Relaxed structures from a DFT study of interstitial F in BeO (P63mc)

They can include metastable forms and reference structures, such as a clean host or a free molecule. Learned potentials proposed many of the starting structures, and made any amorphous part.

A periodic cell (Be52FO52, charge -1), relaxed in r2SCAN:
105
Lattice="6.7271 6.991 0 -2.6908 9.3213 0 4.0363 2.3303 8.741" pbc="T T T"
Be 4.053 8.544 0.004
Be -0.01 10.863 0.004
Be 2.692 10.874 0.005
Be 4.031 13.219 0.009
O 5.22 6.118 1.502
O -1.175 8.455 1.51
O 6.721 8.736 1.506
O 4.012 3.849 1.641
O 1.359 3.909 1.638
O 0.012 6.19 1.639
O 2.662 6.215 1.638
O 1.39 8.54 1.643
O 2.692 10.875 1.648
O 5.362 10.915 1.641
O 4.05 8.55 1.65
O -0.003 10.86 1.652
O 4.027 13.217 1.653
Be 3.995 5.411 2.145
Be 6.724 10.15 2.149
Be 2.678 3.087 2.178
Be 1.344 5.438 2.174
Be 0.047 7.743 2.152
Be 2.716 7.767 2.18
Be 5.432 7.757 2.167
Be -1.379 10.058 2.174
Be 1.345 10.092 2.182
Be 4.042 10.1 2.183
Be 2.688 12.432 2.181
Be 5.37 12.45 2.182
Be 4.022 14.808 2.174
F 6.727 6.991 2.657
O 2.702 3.121 3.833
O 1.345 5.437 3.829
O 4.031 5.441 3.819
O 0.003 7.761 3.824
O 2.673 7.77 3.833
O 1.363 10.098 3.836
O 4.03 10.113 3.837
O 6.733 10.101 3.819
O 2.682 12.414 3.835
O 5.39 12.413 3.837
O 5.283 7.829 3.953
O 8.174 7.819 3.959
O 4.033 14.643 3.953
Be 1.349 3.882 4.357
Be 4.042 3.896 4.357
Be 2.689 6.22 4.356
Be 5.379 6.218 4.383
Be 1.335 8.544 4.359
Be 6.727 8.549 4.384
Be 3.995 8.566 4.399
Be 0.041 10.898 4.403
Be 2.692 10.875 4.362
Be 5.392 10.867 4.356
Be 4.037 13.158 4.403
Be 6.724 13.203 4.361
Be 5.383 15.526 4.387
O 4.042 3.896 6.009
O 2.684 6.223 6.007
O 5.381 6.215 6.029
O 1.334 8.543 6.013
O 4.008 8.555 6.042
O 6.724 8.556 6.029
O 9.444 8.56 6.046
O 2.695 10.873 6.013
O 5.396 10.87 6.009
O 8.075 10.879 6.01
O 4.041 13.171 6.05
O 6.727 13.203 6.019
O 5.386 15.521 6.034
Be 2.697 3.117 6.55
Be 4.035 5.456 6.537
Be 5.374 7.774 6.543
Be 8.07 7.764 6.53
Be 4.048 10.098 6.543
Be 8.074 12.429 6.547
Be 4.034 14.744 6.548
Be 2.678 7.775 6.557
Be 1.353 10.096 6.553
Be 6.737 10.097 6.555
Be 2.69 12.424 6.554
Be 5.386 12.417 6.561
Be 6.724 14.756 6.559
O 6.717 5.423 8.201
O 4.027 5.481 8.157
O 8.04 7.743 8.156
O 2.68 7.78 8.202
O 5.38 7.769 8.193
O 4.078 10.086 8.161
O 6.745 10.1 8.201
O 9.417 10.107 8.178
O 2.69 12.427 8.182
O 5.389 12.421 8.208
O 8.074 12.432 8.199
O 6.727 14.755 8.207
O 8.078 17.082 8.181
Be 4.035 3.927 8.691
Be 5.379 6.22 8.725
Be 4.041 8.545 8.728
Be 6.724 8.541 8.725
Be 9.384 8.523 8.684
Be 2.728 10.855 8.694
Be 5.399 10.868 8.739
Be 9.413 13.222 8.734
Be 5.369 15.525 8.73

A periodic cell (Be52FO52, charge +1), relaxed in r2SCAN with forces of up to 0.16 eV/Å left:
105
Lattice="6.7271 6.991 0 -2.6908 9.3213 0 4.0363 2.3303 8.741" pbc="T T T"
Be 1.397 8.538 0.006
Be -1.291 8.551 0.002
Be 4.063 8.567 0.001
Be 0.04 10.877 0.008
Be 2.718 10.884 0.001
Be 1.361 13.216 0.003
O 2.284 5.951 1.226
O 1.319 3.808 1.646
O -0.06 6.215 1.645
O 5.422 10.909 1.65
O 4.07 3.918 1.673
F 5.594 6.179 1.679
O 1.434 8.544 1.668
O 6.769 8.528 1.656
O -1.262 8.552 1.657
O 4.143 8.693 1.663
O 0.046 10.882 1.659
O 2.719 10.904 1.658
O 4.048 13.216 1.659
O 3.346 6.54 1.921
Be 2.702 3.109 2.191
Be 1.19 5.335 2.175
Be 0.087 7.76 2.189
Be 5.429 7.957 2.247
Be -1.286 10.104 2.197
Be 1.384 10.116 2.196
Be 6.736 10.084 2.191
Be 4.084 10.197 2.201
Be 2.718 12.427 2.206
Be 5.382 12.43 2.197
Be 4.253 14.694 2.239
Be 2.822 7.979 2.292
Be 4.183 5.327 2.361
O 2.73 3.117 3.841
O 1.399 5.452 3.79
O 0.054 7.776 3.837
O 5.413 7.769 3.834
O 8.113 7.774 3.845
O 1.383 10.116 3.847
O 4.079 10.131 3.847
O 6.758 10.102 3.841
O 5.422 12.439 3.845
O 4.101 14.759 3.837
O 4.132 5.402 3.923
O 2.732 7.836 3.902
O 2.734 12.432 3.852
Be 1.388 3.895 4.364
Be 4.083 3.853 4.423
Be 2.741 6.242 4.361
Be 5.455 6.21 4.406
Be 1.374 8.572 4.401
Be 4.07 8.59 4.404
Be 6.776 8.556 4.38
Be 0.04 10.888 4.373
Be 2.731 10.885 4.389
Be 5.421 10.893 4.386
Be 4.08 13.199 4.399
Be 6.771 13.219 4.373
Be 5.443 15.541 4.381
O 2.725 6.222 6.01
O 5.425 6.201 6.013
O 6.754 8.549 6.021
O 1.365 8.559 6.038
O 4.058 8.567 6.015
O 9.453 8.554 6.03
O 2.73 10.882 6.035
O 5.418 10.888 6.025
O 8.113 10.891 6.008
O 4.073 13.209 6.037
O 6.766 13.214 6.018
O 5.416 15.534 6.018
O 4.071 3.871 6.05
Be 2.718 3.123 6.549
Be 2.714 7.775 6.549
Be 5.374 7.751 6.497
Be 8.107 7.758 6.515
Be 1.393 10.102 6.549
Be 6.765 10.126 6.535
Be 4.063 5.436 6.552
Be 4.078 10.11 6.566
Be 2.733 12.429 6.576
Be 5.423 12.435 6.567
Be 8.108 12.443 6.553
Be 4.074 14.758 6.568
Be 6.757 14.762 6.565
O 5.307 7.711 8.088
O 4.043 5.416 8.199
O 6.753 5.443 8.218
O 2.689 7.771 8.196
O 8.105 7.767 8.174
O 4.079 10.098 8.216
O 6.77 10.107 8.18
O 9.441 10.093 8.225
O 2.728 12.429 8.223
O 5.417 12.428 8.218
O 8.097 12.439 8.2
O 6.74 14.77 8.217
O 8.107 17.097 8.215
Be 6.669 8.508 8.479
Be 9.443 8.542 8.54
Be 4.073 3.881 8.738
Be 5.381 6.192 8.72
Be 4.03 8.538 8.718
Be 9.439 13.212 8.733
Be 8.089 15.531 8.737

A periodic cell (Be52FO52, charge +3), relaxed in r2SCAN with forces of up to 0.21 eV/Å left:
105
Lattice="6.7271 6.991 0 -2.6908 9.3213 0 4.0363 2.3303 8.741" pbc="T T T"
Be 5.347 6.141 0.044
Be 0.014 6.233 0.04
Be 2.73 6.252 0.033
Be -1.326 8.465 0.047
Be 1.355 8.541 0.022
Be 4.035 8.539 0.027
Be 0.012 10.852 0.027
Be 2.67 10.865 0.024
Be 1.357 13.178 0.03
Be 3.998 13.232 0.037
O 0.051 2.415 0.081
Be 1.545 4.04 0.097
Be 5.187 11.042 0.091
O 1.354 3.899 1.683
O 4.026 3.858 1.686
O 0.001 6.208 1.672
O 2.703 6.214 1.678
O 5.369 6.195 1.686
O -1.344 8.527 1.679
O 1.347 8.537 1.668
O 4.066 8.535 1.668
O -0.031 10.855 1.672
O 2.692 10.861 1.67
O 5.383 10.885 1.67
O 4.025 13.205 1.677
F 6.721 8.422 1.977
Be 2.692 3.084 2.226
Be 4.025 5.411 2.214
Be 1.35 5.471 2.227
Be 0.01 7.753 2.217
Be 2.685 7.774 2.203
Be 1.35 10.087 2.205
Be 4.03 10.089 2.22
Be 6.727 10.199 2.246
Be 2.693 12.417 2.208
Be 5.375 12.455 2.227
Be 4.032 14.747 2.223
Be 5.279 7.681 2.285
Be -1.257 10.006 2.285
O 2.687 7.768 3.844
O 1.347 10.085 3.845
O 4.04 10.085 3.849
O 2.694 3.094 3.882
O 1.341 5.435 3.852
O 4.033 5.405 3.891
O 5.355 7.748 3.889
O 8.093 7.739 3.886
O 0 7.754 3.857
O 6.723 10.102 3.851
O 2.685 12.417 3.877
O 5.385 12.421 3.854
O 4.041 14.748 3.859
Be 4.036 3.853 4.317
Be 1.336 3.885 4.381
Be 2.675 6.226 4.358
Be 5.404 6.2 4.38
Be 1.347 8.536 4.387
Be 4.029 8.537 4.409
Be 6.734 8.533 4.394
Be 0.012 10.841 4.394
Be 2.698 10.845 4.374
Be 5.378 10.871 4.401
Be 4.058 13.2 4.377
Be 6.729 13.2 4.399
Be 5.393 15.51 4.415
O 2.671 6.227 6.003
O 5.403 6.221 6.022
O 1.337 8.541 6.036
O 6.734 8.546 6.037
O 9.409 8.515 6.026
O 2.694 10.84 6.022
O 5.374 10.867 6.043
O 8.048 10.882 6.02
O 4.063 13.202 6.022
O 6.732 13.197 6.043
O 4.034 8.534 6.051
O 5.38 15.514 6.054
O 4.035 3.875 6.239
Be 4.026 5.507 6.364
Be 9.276 10.022 6.486
Be 2.821 12.363 6.471
Be 8.06 7.737 6.578
Be 2.667 7.79 6.556
Be 5.396 7.792 6.56
Be 1.334 10.078 6.567
Be 4.042 10.085 6.578
Be 6.705 10.102 6.576
Be 5.404 12.424 6.578
Be 8.062 12.433 6.564
Be 6.726 14.748 6.578
Be 4.049 14.751 6.573
Be 4.029 3.484 7.95
O 4.035 5.844 8.055
O 2.78 12.296 8.15
O 6.707 5.427 8.234
O 8.058 7.729 8.236
O 2.659 7.822 8.219
O 5.412 7.822 8.222
O 9.327 9.973 8.154
O 4.047 10.08 8.226
O 6.732 10.112 8.225
O 5.39 12.425 8.229
O 8.102 12.432 8.225
O 6.725 14.748 8.233
O 8.062 17.086 8.229

A periodic cell (Be52FO52, net moment 1 μB), relaxed in r2SCAN with forces of up to 0.18 eV/Å left:
105
Lattice="6.7271 6.991 0 -2.6908 9.3213 0 4.0363 2.3303 8.741" pbc="T T T"
Be -1.311 8.541 0.009
Be 1.371 8.548 0.002
Be 4.058 8.55 0.002
Be 0.004 10.869 0.002
Be 2.703 10.885 0.009
Be 4.03 13.232 0.016
O 4.729 6.204 1.211
O 4 3.847 1.641
O 1.35 3.899 1.645
O 2.554 6.214 1.646
O -1.148 8.512 1.64
O 1.416 8.562 1.649
O 6.765 8.65 1.621
O -0.015 6.205 1.658
O 4.062 8.592 1.665
O 0.013 10.872 1.653
O 2.704 10.905 1.657
O 5.382 10.896 1.651
O 4.048 13.243 1.68
Be 2.677 3.086 2.181
Be 1.296 5.428 2.194
Be 3.858 5.369 2.172
F 6.203 6.562 2.232
Be 0.122 7.76 2.186
Be 2.721 7.772 2.183
Be 5.424 7.934 2.249
Be -1.323 10.09 2.172
Be 1.366 10.109 2.184
Be 4.035 10.13 2.194
Be 6.746 10.142 2.176
Be 5.391 12.413 2.196
Be 2.685 12.455 2.195
Be 4.365 14.66 2.338
O 2.7 3.109 3.835
O 1.356 5.434 3.845
O 4.063 5.449 3.794
O 0.051 7.758 3.843
O 2.712 7.775 3.838
O 8.078 7.756 3.833
O 1.359 10.102 3.838
O 4.04 10.12 3.847
O 6.742 10.113 3.831
O 2.705 12.434 3.844
O 5.406 12.412 3.848
O 5.365 7.836 3.896
O 4.142 14.674 3.958
Be 1.356 3.889 4.371
Be 4.056 3.891 4.361
Be 2.706 6.226 4.365
Be 5.426 6.221 4.353
Be 1.372 8.547 4.376
Be 4.03 8.571 4.398
Be 6.735 8.566 4.373
Be 0.01 10.875 4.362
Be 2.696 10.885 4.377
Be 5.398 10.871 4.381
Be 4.065 13.16 4.43
Be 6.748 13.202 4.387
Be 5.439 15.521 4.407
O 4.055 3.899 6.003
O 2.702 6.222 6.014
O 5.397 6.217 6.005
O 1.356 8.55 6.027
O 9.423 8.549 6.015
O 4.029 8.555 6.035
O 6.724 8.56 6
O 2.695 10.878 6.029
O 5.397 10.875 6.029
O 8.079 10.885 6.012
O 6.738 13.209 6.033
O 5.407 15.524 6.022
O 4.048 13.178 6.059
Be 2.704 3.135 6.523
Be 4.05 5.451 6.544
Be 5.381 7.772 6.542
Be 8.048 7.757 6.492
Be 4.046 14.749 6.549
Be 2.695 7.775 6.565
Be 1.357 10.1 6.551
Be 4.049 10.102 6.562
Be 6.742 10.101 6.556
Be 2.696 12.425 6.569
Be 5.399 12.422 6.577
Be 8.084 12.434 6.558
Be 6.742 14.762 6.569
O 7.984 7.718 8.085
O 6.716 5.42 8.199
O 4.037 5.457 8.187
O 2.678 7.784 8.214
O 5.354 7.764 8.187
O 4.06 10.097 8.199
O 6.748 10.096 8.207
O 9.436 10.133 8.15
O 2.694 12.423 8.216
O 5.398 12.431 8.219
O 8.081 12.439 8.207
O 6.734 14.77 8.219
O 8.068 17.108 8.215
Be 9.349 8.543 8.532
Be 4.046 3.909 8.724
Be 5.379 6.218 8.729
Be 4.03 8.547 8.74
Be 6.687 8.538 8.716
Be 9.42 13.219 8.737
Be 5.362 15.524 8.717

A periodic cell (Be52FO52, charge +2, net moment 1 μB), relaxed in r2SCAN with forces of up to 0.14 eV/Å left:
105
Lattice="6.7271 6.991 0 -2.6908 9.3213 0 4.0363 2.3303 8.741" pbc="T T T"
Be 1.387 8.543 0.003
Be 0.039 10.877 0.003
O 2.339 5.903 1.256
O 1.337 3.853 1.642
O -0.057 6.218 1.647
O 4.088 3.916 1.663
F 5.561 6.188 1.687
O 1.422 8.537 1.676
O 6.766 8.542 1.657
O -1.275 8.557 1.66
O 4.117 8.617 1.666
O 0.039 10.892 1.659
O 2.726 10.887 1.659
O 5.415 10.891 1.652
O 4.052 13.219 1.659
O 3.281 6.515 1.966
Be 2.715 3.111 2.195
Be 1.118 5.342 2.225
Be 0.065 7.772 2.196
Be -1.289 10.11 2.199
Be 1.372 10.129 2.195
Be 6.736 10.09 2.197
Be 4.08 10.182 2.204
Be 2.733 12.409 2.201
Be 5.372 12.426 2.197
Be 4.264 14.688 2.242
Be 4.29 5.297 2.332
Be 2.765 8.031 2.349
Be 5.448 7.964 2.264
O 2.731 3.125 3.836
O 1.386 5.462 3.799
O 0.048 7.779 3.838
O 5.417 7.776 3.84
O 8.114 7.779 3.847
O 1.38 10.116 3.841
O 4.075 10.122 3.842
O 6.763 10.109 3.84
O 2.73 12.438 3.843
O 5.417 12.44 3.841
O 4.093 14.764 3.831
O 4.12 5.429 3.877
O 2.724 7.835 3.916
Be 1.389 3.895 4.373
Be 4.079 3.853 4.413
Be 2.722 6.245 4.394
Be 5.459 6.223 4.409
Be 1.358 8.58 4.417
Be 4.071 8.592 4.418
Be 6.784 8.563 4.382
Be 0.043 10.891 4.371
Be 2.725 10.888 4.388
Be 5.416 10.895 4.385
Be 4.076 13.201 4.4
Be 6.752 13.229 4.391
Be 5.44 15.544 4.383
O 4.071 3.884 6.035
O 2.722 6.221 6.018
O 5.42 6.209 6.013
O 6.756 8.547 6.031
O 1.369 8.557 6.042
O 4.062 8.565 6.021
O 9.458 8.558 6.03
O 2.735 10.881 6.03
O 5.419 10.884 6.024
O 8.108 10.889 6.013
O 4.073 13.209 6.035
O 6.766 13.212 6.026
O 5.416 15.534 6.017
Be 2.722 3.131 6.535
Be 5.371 7.755 6.498
Be 8.121 7.751 6.492
Be 1.403 10.1 6.538
Be 6.761 10.129 6.529
Be 4.062 5.437 6.555
Be 2.714 7.776 6.559
Be 4.078 10.112 6.567
Be 2.732 12.431 6.566
Be 5.42 12.434 6.565
Be 8.104 12.441 6.561
Be 4.075 14.755 6.56
Be 6.759 14.76 6.564
O 5.334 7.728 8.113
O 4.051 5.421 8.203
O 6.759 5.447 8.214
O 2.696 7.767 8.205
O 8.125 7.763 8.17
O 4.077 10.102 8.219
O 6.766 10.081 8.199
O 9.446 10.091 8.217
O 2.728 12.432 8.216
O 5.416 12.425 8.217
O 8.096 12.426 8.21
O 6.75 14.762 8.215
O 8.115 17.096 8.208
Be 6.715 8.489 8.39
Be 9.467 8.544 8.481
Be 4.078 3.882 8.731
Be 5.387 6.186 8.703
Be 4.022 8.548 8.713
Be 2.745 10.888 8.74
Be 8.103 10.887 8.724
Be 6.753 13.207 8.739
Be 9.439 13.206 8.729
Be 5.414 15.528 8.729
Be 8.094 15.53 8.731

A periodic cell (Be52FO52, charge +2, net moment 1 μB), relaxed in r2SCAN with forces of up to 0.15 eV/Å left:
105
Lattice="6.7271 6.991 0 -2.6908 9.3213 0 4.0363 2.3303 8.741" pbc="T T T"
Be 5.349 6.148 0.038
Be 0.011 6.234 0.027
Be 2.723 6.256 0.027
Be -1.32 8.471 0.035
Be 1.35 8.541 0.021
Be 4.033 8.544 0.025
Be 0.006 10.851 0.025
Be 2.671 10.868 0.023
Be 1.354 13.179 0.025
Be 4 13.235 0.026
O 0.028 2.422 0.092
Be 1.535 4.049 0.087
Be 5.195 11.048 0.083
O 1.352 3.892 1.678
O 4.026 3.859 1.684
O 0.002 6.205 1.67
O 2.702 6.213 1.681
O 5.37 6.193 1.686
O -1.342 8.524 1.675
O 1.347 8.538 1.669
O 4.068 8.536 1.67
O -0.031 10.856 1.675
O 2.696 10.864 1.673
O 5.382 10.884 1.668
O 4.026 13.2 1.677
F 6.724 8.417 1.976
Be 2.695 3.083 2.223
Be 4.024 5.407 2.214
Be 1.349 5.465 2.221
Be 0.014 7.747 2.215
Be 2.686 7.771 2.204
Be 1.355 10.082 2.204
Be 4.031 10.085 2.222
Be 6.726 10.193 2.242
Be 2.692 12.413 2.21
Be 5.379 12.454 2.225
Be 4.037 14.742 2.217
Be 5.281 7.68 2.283
Be -1.25 9.999 2.284
O 1.342 5.434 3.848
O 2.691 7.766 3.846
O 1.345 10.085 3.843
O 6.726 10.096 3.849
O 2.692 3.096 3.882
O 4.034 5.407 3.894
O 5.361 7.746 3.885
O 8.091 7.738 3.885
O 0.001 7.752 3.857
O 4.042 10.085 3.852
O 2.684 12.418 3.881
O 5.383 12.419 3.854
O 4.041 14.748 3.854
Be 4.035 3.855 4.331
Be 1.331 3.892 4.383
Be 2.668 6.225 4.363
Be 5.405 6.204 4.383
Be 1.34 8.534 4.383
Be 4.025 8.537 4.404
Be 6.732 8.533 4.4
Be 0.009 10.842 4.392
Be 2.691 10.841 4.372
Be 5.373 10.871 4.4
Be 4.053 13.201 4.376
Be 6.724 13.199 4.396
Be 5.39 15.509 4.41
O 2.672 6.231 6.009
O 5.404 6.218 6.022
O 1.335 8.541 6.033
O 4.036 8.531 6.047
O 6.736 8.549 6.041
O 9.411 8.513 6.024
O 2.695 10.836 6.015
O 5.373 10.869 6.044
O 8.047 10.884 6.023
O 4.063 13.201 6.022
O 6.732 13.201 6.045
O 5.378 15.515 6.052
O 4.035 3.873 6.253
Be 4.032 5.516 6.372
Be 9.274 10.02 6.496
Be 2.832 12.342 6.49
Be 8.062 7.736 6.577
Be 2.671 7.796 6.559
Be 5.399 7.791 6.56
Be 1.34 10.075 6.565
Be 4.046 10.074 6.579
Be 6.706 10.1 6.577
Be 5.406 12.421 6.577
Be 8.064 12.436 6.561
Be 4.048 14.747 6.569
Be 6.726 14.75 6.578
Be 4.037 3.482 7.952
O 4.03 5.851 8.067
O 6.7 5.425 8.234
O 8.057 7.731 8.236
O 2.657 7.831 8.224
O 5.42 7.825 8.225
O 9.326 9.982 8.16
O 4.053 10.078 8.229
O 6.736 10.118 8.228
O 2.784 12.3 8.154
O 5.388 12.427 8.231
O 8.1 12.436 8.227
O 6.724 14.748 8.236
O 8.06 17.094 8.229

A periodic cell (Be52FO52, charge +1), relaxed in r2SCAN with forces of up to 0.20 eV/Å left:
105
Lattice="6.7271 6.991 0 -2.6908 9.3213 0 4.0363 2.3303 8.741" pbc="T T T"
Be 0.048 1.357 0.009
O 5.95 10.527 1.117
O 1.492 3.85 1.608
O 4.067 3.891 1.613
O -0.006 6.17 1.624
O 2.698 6.208 1.613
O 5.37 6.244 1.612
O 6.822 8.419 1.612
O -1.309 8.499 1.615
O 1.354 8.515 1.617
O 4.04 8.572 1.623
O 0.004 10.844 1.617
O 2.574 10.867 1.626
O 3.989 13.306 1.623
O 4.857 11.173 1.733
Be 4.047 5.439 2.146
Be 6.975 9.948 2.144
Be 2.779 3.074 2.156
Be 1.365 5.412 2.158
Be 0.027 7.737 2.157
Be 2.696 7.747 2.152
Be 5.39 7.778 2.158
Be -1.285 10.018 2.171
Be 1.305 10.065 2.164
Be 3.837 10.061 2.23
Be 2.684 12.442 2.153
Be 5.319 12.611 2.23
Be 4.022 14.807 2.156
O 6.744 10.084 3.739
O 2.713 3.081 3.795
O 1.36 5.42 3.801
O 4.053 5.426 3.804
O 8.095 7.748 3.811
O 0.019 7.751 3.803
O 2.704 7.75 3.804
O 5.395 7.771 3.794
O 1.346 10.079 3.813
O 4.009 10.071 3.836
O 2.707 12.415 3.8
O 5.388 12.456 3.835
O 4.05 14.765 3.802
Be 1.366 3.869 4.323
Be 4.052 3.856 4.312
Be 2.7 6.203 4.316
Be 5.411 6.221 4.308
Be 1.355 8.531 4.337
Be 4.046 8.526 4.347
Be 6.743 8.528 4.332
Be 5.381 10.869 4.307
Be 6.743 13.201 4.348
Be 5.403 15.52 4.343
Be 0.014 10.856 4.351
Be 2.684 10.865 4.359
Be 4.036 13.211 4.352
O 4.059 3.855 5.96
O 2.722 6.192 5.995
O 5.419 6.209 5.956
O 1.362 8.531 5.983
O 4.057 8.522 5.988
O 6.743 8.535 5.979
O 9.433 8.533 5.996
O 2.705 10.856 5.995
O 5.401 10.858 5.967
O 8.086 10.857 5.97
O 4.046 13.195 5.99
O 6.748 13.196 5.986
O 5.407 15.524 5.988
Be 4.092 5.407 6.32
Be 2.703 3.092 6.502
Be 2.706 7.774 6.496
Be 5.404 7.757 6.508
Be 8.089 7.756 6.517
Be 1.359 10.086 6.522
Be 4.059 10.079 6.516
Be 6.74 10.084 6.512
Be 2.717 12.399 6.513
Be 5.396 12.411 6.506
Be 8.072 12.403 6.49
Be 4.075 14.744 6.508
Be 6.747 14.747 6.521
F 4.264 5.313 7.977
O 2.691 7.78 8.148
O 8.05 12.417 8.141
O 6.78 5.413 8.164
O 5.4 7.73 8.174
O 8.087 7.76 8.171
O 4.063 10.062 8.173
O 6.753 10.088 8.169
O 9.446 10.111 8.168
O 2.725 12.387 8.166
O 5.388 12.398 8.157
O 6.753 14.746 8.178
O 8.08 17.094 8.17
Be 9.236 13.301 8.607
Be 5.563 6.25 8.739
Be 4.052 8.515 8.712
Be 6.751 8.547 8.705
Be 9.42 8.535 8.706
Be 2.727 10.829 8.705
Be 5.399 10.85 8.704
Be 8.086 10.877 8.713
Be 4.066 13.172 8.707
Be 6.686 13.196 8.714
Be 5.426 15.529 8.706
Be 8.061 15.567 8.716

A periodic cell (Be52FO52, charge -1), relaxed in r2SCAN with forces of up to 0.24 eV/Å left:
105
Lattice="6.7271 6.991 0 -2.6908 9.3213 0 4.0363 2.3303 8.741" pbc="T T T"
Be 0.011 1.572 0.05
Be 1.326 3.863 0.05
Be -1.329 8.509 0.007
Be 0.008 10.855 0.005
Be 1.37 13.211 0.01
Be 5.284 10.922 0.121
O -0.131 3.174 0.158
O 0.003 6.195 1.65
O 2.695 6.231 1.63
O 5.371 6.218 1.625
O 1.342 8.535 1.644
O 4.031 8.56 1.626
O 2.646 10.867 1.64
O 4.027 13.226 1.631
O 1.431 3.938 1.707
O 4.059 3.89 1.658
O 6.739 8.441 1.706
O -1.328 8.506 1.652
O -0.009 10.854 1.651
O 5.216 10.962 1.781
Be 6.686 10.121 1.886
Be 4.034 5.441 2.149
Be 2.689 3.094 2.164
Be 1.36 5.443 2.194
Be 0.004 7.747 2.183
Be 2.695 7.775 2.161
Be 5.376 7.78 2.162
Be -1.347 10.063 2.199
Be 1.324 10.091 2.179
Be 3.978 10.107 2.224
Be 2.702 12.422 2.156
Be 5.354 12.462 2.226
Be 4.038 14.76 2.151
O 2.659 3.062 3.777
O 4.034 5.435 3.802
O 1.346 5.453 3.84
O 8.069 7.742 3.845
O 0.008 7.764 3.837
O 2.688 7.767 3.82
O 5.358 7.812 3.772
O 1.339 10.089 3.834
O 6.711 10.111 3.822
O 2.708 12.409 3.783
O 4.045 14.751 3.78
O 3.998 10.094 3.86
O 5.385 12.454 3.858
Be 4.009 3.808 4.239
Be 5.426 6.273 4.236
Be 1.317 3.868 4.317
Be 2.679 6.22 4.331
Be 6.719 8.578 4.318
Be 5.386 10.869 4.339
Be 1.345 8.542 4.37
Be 4.029 8.553 4.361
Be -0.016 10.856 4.361
Be 2.679 10.879 4.386
Be 4.031 13.207 4.359
Be 6.728 13.208 4.383
Be 5.372 15.521 4.375
O 3.947 3.751 5.792
O 5.452 6.36 5.785
O 2.736 6.192 6.002
O 1.354 8.527 6.018
O 9.4 8.51 6.01
O 4.025 8.552 6.008
O 6.735 8.569 5.999
O 2.682 10.875 6.027
O 5.374 10.874 6.014
O 8.061 10.877 5.997
O 4.046 13.196 5.989
O 6.744 13.203 6.026
O 5.374 15.519 6.022
Be 4.13 5.383 6.104
Be 2.674 3.09 6.491
Be 5.389 7.787 6.494
Be 8.059 7.753 6.539
Be 1.345 10.093 6.548
Be 4.027 10.103 6.548
Be 6.725 10.105 6.529
Be 5.375 12.425 6.536
Be 2.709 7.75 6.563
Be 8.096 12.418 6.552
Be 2.652 12.478 6.569
Be 3.962 14.754 6.572
Be 6.719 14.755 6.555
F 4.963 4.899 7.237
O 5.38 7.731 8.166
O 2.676 7.766 8.208
O 8.081 7.777 8.197
O 4.051 10.06 8.202
O 6.729 10.093 8.19
O 9.438 10.122 8.165
O 5.385 12.412 8.191
O 8.055 12.438 8.201
O 6.739 14.758 8.203
O 8.07 17.079 8.197
O 6.809 5.449 8.272
O 2.716 12.339 8.261
Be 4.04 8.507 8.73
Be 6.722 8.532 8.713
Be 9.428 8.564 8.711
Be 5.381 10.862 8.726
Be 8.082 10.887 8.715
Be 6.707 13.199 8.73
Be 8.07 15.541 8.73

A periodic cell (Be52FO52, charge +3), relaxed in r2SCAN with forces of up to 0.12 eV/Å left:
105
Lattice="6.7271 6.991 0 -2.6908 9.3213 0 4.0363 2.3303 8.741" pbc="T T T"
Be 0.042 1.317 0.01
O 5.856 10.607 1.151
O 1.413 3.847 1.588
O 4.042 3.88 1.608
O -0.008 6.194 1.619
O 2.69 6.197 1.612
O 5.362 6.238 1.612
O 6.806 8.433 1.604
O -1.311 8.51 1.609
O 1.371 8.53 1.615
O 4.046 8.562 1.636
O 0.034 10.85 1.608
O 2.679 10.871 1.614
O 3.985 13.308 1.607
O 4.942 11.144 1.951
Be 4.037 5.435 2.147
Be 0.035 7.762 2.146
Be 4.011 14.824 2.145
Be 2.765 3.064 2.163
Be 1.354 5.429 2.158
Be 2.696 7.725 2.154
Be 5.38 7.757 2.17
Be 6.963 9.897 2.176
Be -1.287 10.018 2.169
Be 1.314 10.049 2.172
Be 2.688 12.457 2.153
Be 5.322 12.725 2.217
Be 3.829 9.968 2.326
O 6.732 10.075 3.749
O 2.701 3.08 3.787
O 1.355 5.413 3.795
O 4.048 5.419 3.809
O 2.7 7.743 3.805
O 8.09 7.747 3.798
O 0.015 7.75 3.791
O 5.391 7.762 3.8
O 1.347 10.082 3.798
O 2.703 12.407 3.793
O 5.38 12.455 3.82
O 4.051 14.757 3.791
O 3.986 10.05 3.891
Be 1.362 3.863 4.329
Be 4.047 3.851 4.311
Be 2.697 6.197 4.308
Be 5.413 6.213 4.308
Be 1.365 8.528 4.34
Be 6.741 8.515 4.347
Be 5.382 10.842 4.344
Be 6.775 13.206 4.345
Be 5.406 15.519 4.345
Be 4.045 8.5 4.376
Be 0.011 10.855 4.353
Be 2.68 10.865 4.391
Be 4.017 13.213 4.359
O 4.052 3.857 5.959
O 2.713 6.196 5.996
O 5.412 6.2 5.958
O 1.358 8.535 5.975
O 4.061 8.519 6
O 6.74 8.531 5.981
O 9.428 8.534 5.987
O 2.698 10.863 6.008
O 5.405 10.859 5.974
O 8.085 10.852 5.966
O 4.048 13.188 5.986
O 6.746 13.19 5.973
O 5.401 15.519 5.982
Be 4.083 5.406 6.275
Be 2.698 3.09 6.506
Be 2.701 7.796 6.479
Be 5.404 7.756 6.514
Be 8.082 7.757 6.518
Be 1.345 10.096 6.528
Be 4.054 10.084 6.522
Be 6.742 10.08 6.524
Be 2.708 12.411 6.516
Be 5.393 12.413 6.518
Be 8.065 12.39 6.471
Be 4.065 14.748 6.506
Be 6.737 14.757 6.515
F 4.13 5.386 8.009
O 2.699 7.784 8.136
O 8.104 12.421 8.141
O 6.766 5.418 8.158
O 5.401 7.74 8.175
O 8.085 7.752 8.167
O 4.068 10.075 8.17
O 6.759 10.094 8.174
O 9.444 10.1 8.171
O 2.724 12.402 8.165
O 5.411 12.414 8.165
O 6.756 14.745 8.164
O 8.082 17.094 8.167
Be 9.412 13.248 8.365
Be 5.582 6.277 8.726
Be 4.059 8.537 8.698
Be 9.416 8.524 8.704
Be 6.759 8.552 8.701
Be 2.732 10.831 8.697
Be 5.41 10.859 8.697
Be 8.092 10.868 8.712
Be 4.075 13.179 8.694
Be 6.74 13.199 8.679
Be 5.429 15.527 8.693
Be 8.069 15.562 8.695
